Relaxed structures: TaNbMo2

The amount of W in TaNbMo2 was varied, by putting it in place of one Mo atom in cells of 32, 16 and 8 atoms. In each cell the atoms and the lattice relaxed.

TaNbMo2 (P4/mmm), relaxed in LDA (GPAW):
{"group": "P4/mmm", "cell": {"a": 3.169, "c": 6.339}, "sites": [["Mo", "2h", 0.5, 0.5, 0.2505], ["Nb", "1b", 0, 0, 0.5], ["Ta", "1a", 0, 0, 0]]}

TaNbMo2 (P4/mmm), relaxed in HSE06 (our DFT code):
{"group": "P4/mmm", "cell": {"a": 3.203, "c": 6.424}, "sites": [["Mo", "2h", 0.5, 0.5, 0.251], ["Nb", "1b", 0, 0, 0.5], ["Ta", "1a", 0, 0, 0]]}

TaNbMo2 (P4/mmm), relaxed in optB88-vdW (CP2K):
{"group": "P4/mmm", "cell": {"a": 3.234, "c": 6.471}, "sites": [["Mo", "2h", 0.5, 0.5, 0.2499], ["Nb", "1b", 0, 0, 0.5], ["Ta", "1a", 0, 0, 0]]}

W substituting for Mo in TaNbMo2 (P4/mmm), 6.25% W, relaxed in r2SCAN (our DFT code):
{"group": "I4mm", "cell": {"a": 9.099, "c": 12.88}, "sites": [["Mo", "2a", 0, 0, 0.3744], ["Mo", "2a", 0, 0, 0.6252], ["Mo", "2a", 0, 0, 0.8753], ["Mo", "4b", 0, 0.5, 0.1252], ["Mo", "4b", 0, 0.5, 0.3748], ["Mo", "8c", 0.2495, 0.2495, 0.1252], ["Mo", "8c", 0.25, 0.25, 0.8748], ["Nb", "8d", 0, 0.2498, 0.7499], ["Nb", "8d", 0, 0.2505, 0.2503], ["Ta", "8d", 0, 0.2498, 0.5001], ["Ta", "8d", 0, 0.2505, 0.9998], ["W", "2a", 0, 0, 0.1252]]}

W substituting for Mo in TaNbMo2 (P4/mmm), 6.25% W, relaxed in PBEsol (our DFT code):
{"group": "I4mm", "cell": {"a": 9.039, "c": 12.783}, "sites": [["Mo", "2a", 0, 0, 0.3744], ["Mo", "2a", 0, 0, 0.6253], ["Mo", "2a", 0, 0, 0.8751], ["Mo", "4b", 0, 0.5, 0.1253], ["Mo", "4b", 0, 0.5, 0.3747], ["Mo", "8c", 0.2497, 0.2497, 0.1253], ["Mo", "8c", 0.25, 0.25, 0.8747], ["Nb", "8d", 0, 0.2498, 0.7499], ["Nb", "8d", 0, 0.2505, 0.2503], ["Ta", "8d", 0, 0.2498, 0.5001], ["Ta", "8d", 0, 0.2505, 0.9997], ["W", "2a", 0, 0, 0.1253]]}

W substituting for Mo in TaNbMo2 (P4/mmm), 6.25% W, relaxed in r2SCAN+SOC (our DFT code):
{"group": "I4mm", "cell": {"a": 9.098, "c": 12.879}, "sites": [["Mo", "2a", 0, 0, 0.3743], ["Mo", "2a", 0, 0, 0.6252], ["Mo", "2a", 0, 0, 0.8754], ["Mo", "4b", 0, 0.5, 0.1251], ["Mo", "4b", 0, 0.5, 0.3748], ["Mo", "8c", 0.2495, 0.2495, 0.1251], ["Mo", "8c", 0.25, 0.25, 0.8748], ["Nb", "8d", 0, 0.2498, 0.7499], ["Nb", "8d", 0, 0.2506, 0.2503], ["Ta", "8d", 0, 0.2497, 0.5001], ["Ta", "8d", 0, 0.2505, 0.9997], ["W", "2a", 0, 0, 0.1252]]}

W substituting for Mo in TaNbMo2 (P4/mmm), 6.25% W, relaxed in HSE06 (our DFT code):
{"group": "I4mm", "cell": {"a": 9.065, "c": 12.839}, "sites": [["Mo", "2a", 0, 0, 0.3739], ["Mo", "2a", 0, 0, 0.6255], ["Mo", "2a", 0, 0, 0.8751], ["Mo", "4b", 0, 0.5, 0.1255], ["Mo", "4b", 0, 0.5, 0.3745], ["Mo", "8c", 0.2494, 0.2494, 0.1255], ["Mo", "8c", 0.25, 0.25, 0.8745], ["Nb", "8d", 0, 0.2497, 0.7499], ["Nb", "8d", 0, 0.2508, 0.2504], ["Ta", "8d", 0, 0.2496, 0.5002], ["Ta", "8d", 0, 0.2508, 0.9996], ["W", "2a", 0, 0, 0.1256]]}

W substituting for Mo in TaNbMo2 (P4/mmm), 12.5% W, relaxed in r2SCAN (our DFT code):
{"group": "I4mm", "cell": {"a": 6.441, "c": 12.865}, "sites": [["Mo", "2a", 0, 0, 0.1255], ["Mo", "2a", 0, 0, 0.6242], ["Mo", "2a", 0, 0, 0.8751], ["Mo", "4b", 0, 0.5, 0.1248], ["Mo", "4b", 0, 0.5, 0.3751], ["Nb", "8c", 0.2496, 0.2496, 0.0001], ["Ta", "8c", 0.2496, 0.2496, 0.7499], ["W", "2a", 0, 0, 0.3752]]}

W substituting for Mo in TaNbMo2 (P4/mmm), 12.5% W, relaxed in PBEsol (our DFT code):
{"group": "I4mm", "cell": {"a": 6.397, "c": 12.78}, "sites": [["Mo", "2a", 0, 0, 0.1253], ["Mo", "2a", 0, 0, 0.6242], ["Mo", "2a", 0, 0, 0.8752], ["Mo", "4b", 0, 0.5, 0.1247], ["Mo", "4b", 0, 0.5, 0.3752], ["Nb", "8c", 0.2495, 0.2495, 0.0002], ["Ta", "8c", 0.2495, 0.2495, 0.7498], ["W", "2a", 0, 0, 0.3753]]}

W substituting for Mo in TaNbMo2 (P4/mmm), 12.5% W, relaxed in r2SCAN+SOC (our DFT code):
{"group": "I4mm", "cell": {"a": 6.439, "c": 12.868}, "sites": [["Mo", "2a", 0, 0, 0.1257], ["Mo", "2a", 0, 0, 0.6241], ["Mo", "2a", 0, 0, 0.8751], ["Mo", "4b", 0, 0.5, 0.1249], ["Mo", "4b", 0, 0.5, 0.3751], ["Nb", "8c", 0.2495, 0.2495, 0.0002], ["Ta", "8c", 0.2495, 0.2495, 0.7498], ["W", "2a", 0, 0, 0.3752]]}

W substituting for Mo in TaNbMo2 (P4/mmm), 12.5% W, relaxed in HSE06 (our DFT code):
{"group": "I4mm", "cell": {"a": 6.419, "c": 12.819}, "sites": [["Mo", "2a", 0, 0, 0.1253], ["Mo", "2a", 0, 0, 0.6238], ["Mo", "2a", 0, 0, 0.8754], ["Mo", "4b", 0, 0.5, 0.1245], ["Mo", "4b", 0, 0.5, 0.3754], ["Nb", "8c", 0.2493, 0.2493, 0.0002], ["Ta", "8c", 0.2493, 0.2493, 0.7498], ["W", "2a", 0, 0, 0.3756]]}

W substituting for Mo in TaNbMo2 (P4/mmm), 25% W, relaxed in r2SCAN (our DFT code):
8
Lattice="-3.2194 3.2194 0 -3.2194 -3.2194 0 3.2194 0 6.4361" pbc="T T T"
W -1.61 -1.61 1.612
Mo -1.61 1.61 1.61
Nb -3.219 0 3.222
Nb 0 0 3.222
Mo -1.61 -1.61 4.816
Mo -1.61 1.61 4.834
Ta -3.219 0 6.433
Ta 0 0 6.433

W substituting for Mo in TaNbMo2 (P4/mmm), 25% W, relaxed in PBEsol (our DFT code):
8
Lattice="-3.198 3.198 0 -3.198 -3.198 0 3.198 0 6.3919" pbc="T T T"
W -1.599 -1.599 1.602
Mo -1.599 1.599 1.6
Nb -3.198 0 3.2
Nb 0 0 3.2
Mo -1.599 -1.599 4.784
Mo -1.599 1.599 4.797
Ta -3.198 0 6.388
Ta 0 0 6.388

W substituting for Mo in TaNbMo2 (P4/mmm), 25% W, relaxed in LDA (GPAW):
8
Lattice="-3.1728 3.1728 0 -3.1728 -3.1728 0 3.1728 0 6.3416" pbc="T T T"
W -1.586 -1.586 1.59
Mo -1.586 1.586 1.588
Nb -3.173 0 3.175
Nb 0 0 3.175
Mo -1.586 -1.586 4.747
Mo -1.586 1.586 4.758
Ta -3.173 0 6.338
Ta 0 0 6.338

W substituting for Mo in TaNbMo2 (P4/mmm), 25% W, relaxed in r2SCAN+SOC (our DFT code):
8
Lattice="-3.2185 3.2185 0 -3.2185 -3.2185 0 3.2185 0 6.4347" pbc="T T T"
W -1.609 -1.609 1.612
Mo -1.609 1.609 1.609
Nb -3.219 0 3.222
Nb 0 0 3.222
Mo -1.609 -1.609 4.814
Mo -1.609 1.609 4.833
Ta -3.219 0 6.431
Ta 0 0 6.431

W substituting for Mo in TaNbMo2 (P4/mmm), 25% W, relaxed in HSE06 (our DFT code):
8
Lattice="-3.2087 3.2087 0 -3.2087 -3.2087 0 3.2087 0 6.4158" pbc="T T T"
W -1.604 -1.604 1.612
Mo -1.604 1.604 1.608
Nb -3.209 0 3.214
Nb 0 0 3.214
Mo -1.604 -1.604 4.794
Mo -1.604 1.604 4.817
Ta -3.209 0 6.41
Ta 0 0 6.41

W substituting for Mo in TaNbMo2 (P4/mmm), 25% W, relaxed in optB88-vdW (CP2K):
8
Lattice="-3.2361 3.2361 0 -3.2361 -3.2361 0 3.2361 0 6.4682" pbc="T T T"
W -1.618 -1.618 1.616
Mo -1.618 1.618 1.615
Nb -3.236 0 3.238
Nb 0 0 3.238
Mo -1.618 -1.618 4.842
Mo -1.618 1.618 4.86
Ta -3.236 0 6.466
Ta 0 0 6.466
